Relaxed structures: Sr2CaF6

One point defect at a time was put into Sr2CaF6: Ca vacancy; Sr vacancy. The perfect cell has 36 atoms. Its lattice was held, and the atoms relaxed.

Sr2CaF6 (P-3m1), relaxed in LDA (VASP):
{"group": "P-3m1", "cell": {"a": 3.941, "c": 9.621}, "sites": [["Ca", "1a", 0, 0, 0], ["F", "2c", 0, 0, 0.2372], ["F", "2d", "1/3", "2/3", 0.072], ["F", "2d", "1/3", "2/3", 0.5844], ["Sr", "2d", "1/3", "2/3", 0.3265]]}

A neutral Ca vacancy in Sr2CaF6 (P-3m1), 36-atom cell, spin-polarized, relaxed in LDA (VASP):
{"group": "P-3m1", "cell": {"a": 7.882, "c": 9.621}, "sites": [["Ca", "3e", 0, 0.5, 0], ["F", "2c", 0, 0, 0.2476], ["F", "2d", "1/3", "2/3", 0.4107], ["F", "2d", "1/3", "2/3", 0.9225], ["F", "6i", 0.0053, 0.5027, 0.7616], ["F", "6i", 0.1669, 0.3338, 0.5817], ["F", "6i", 0.1831, 0.3661, 0.0723], ["Sr", "2d", "1/3", "2/3", 0.665], ["Sr", "6i", 0.1652, 0.3304, 0.324]]}

A neutral Sr vacancy in Sr2CaF6 (P-3m1), 36-atom cell, spin-polarized, relaxed in LDA (VASP):
{"group": "P3m1", "cell": {"a": 7.882, "c": 9.621}, "sites": [["Ca", "1a", 0, 0, 0.0013], ["Ca", "3d", 0.0013, 0.5007, 0.9988], ["F", "1a", 0, 0, 0.2364], ["F", "1a", 0, 0, 0.7676], ["F", "1b", "1/3", "2/3", 0.3999], ["F", "1b", "1/3", "2/3", 0.9462], ["F", "1c", "2/3", "1/3", 0.0695], ["F", "1c", "2/3", "1/3", 0.5809], ["F", "3d", 0.1568, 0.3137, 0.5784], ["F", "3d", 0.1657, 0.3314, 0.0719], ["F", "3d", 0.3319, 0.166, 0.9326], ["F", "3d", 0.3356, 0.1678, 0.4125], ["F", "3d", 0.5005, 0.001, 0.2344], ["F", "3d", 0.5086, 0.0173, 0.7696], ["Sr", "1c", "2/3", "1/3", 0.3255], ["Sr", "3d", 0.1672, 0.3345, 0.3293], ["Sr", "3d", 0.3339, 0.1669, 0.6722]]}
